Crystal record: LaNa3S3 (R-3)

This crystal was built from LaAg3Te3 (R-3) by replacing Ag by Na, then replacing Te by S.

The geometry is from r2SCAN (VASP, 450 eV cutoff) under symmetry constraints. Single-point runs followed with the hybrid HSE06 (VASP). Values from PBEsol (VASP) follow a separate relaxation.

Computing times, on virtual CPUs of a shared AMD EPYC server
Method | k-points | One run
r2SCAN (VASP) | 3×3×3 | 5.1 min on 2 CPUs
PBEsol (VASP) | 3×3×3 | 2.8 min on 1 CPU
r2SCANh (VASP) | 2×2×2 | 3 min on 8 CPUs
HSE06 (VASP) | 2×2×2 | 2.2 min on 8 CPUs
One run is the wall time to compute the 14-atom cell from scratch, at fixed geometry with those k-points, plus any analysis of its bands, orbitals and charges, which differs between methods.

The formation energy's elemental references include the S8 molecule. Optical values are for the mean permittivity over polarisations, from direct transitions, broadened by 0.1 eV or more, and lack excitons, local fields and phonons. They have a k-mesh of their own (4×4×4), which can leave them a few per cent off. For HSE06 they come from the transitions of r2SCAN, all moved by the difference between the direct gaps, which can jump by a few tenths of an eV where that gap changes its k-point or its bands. The onset of absorption is not the band gap. In tests on known crystals, it was typically 23% too low in PBEsol and 8% too low in r2SCAN, but 9% too high with the hybrid HSE06. In tests on transparent crystals, the index at 589 nm was typically 11% too high in PBEsol and 6% too high in r2SCAN, and 3 or 4% off with the hybrid HSE06.

data_LaNa3S3
_symmetry_space_group_name_H-M 'R-3'
_symmetry_Int_Tables_number 148
_cell_length_a 7.77
_cell_length_b 7.77
_cell_length_c 20.603
_cell_angle_alpha 90
_cell_angle_beta 90
_cell_angle_gamma 120
loop_
_atom_site_label
_atom_site_fract_x
_atom_site_fract_y
_atom_site_fract_z
Na1 0.0135 0.2874 0.1175
S1 0.0408 0.3255 0.2541
La1 0 0 0.3333

Na has 4 S at 2.71 to 2.83 Å; La has 6 S at 2.89 to 2.97 Å.

Property | Method and value
Band gap (eV) | r2SCAN gives 3.64, HSE06 gives 4.12, PBEsol gives 3.02
Formation energy (eV/atom) | r2SCAN gives −1.723, PBEsol gives −1.462
Volume per atom (Å³) | r2SCAN gives 25.65, PBEsol gives 25.17
Onset of strong absorption (10 per μm), in eV | r2SCAN gives 3.94, HSE06 gives 4.35, PBEsol gives 3.48
Reflectance at 589 nm (%) | r2SCAN gives 13.8, HSE06 gives 12.7, PBEsol gives 17.0
Refractive index at 589 nm | r2SCAN gives 2.19, HSE06 gives 2.11, PBEsol gives 2.40

In r2SCAN the valence edge is mainly S p; the conduction edge is mainly La d and La f.

At 0 K, PBEsol finds no imaginary vibration at the zone centre.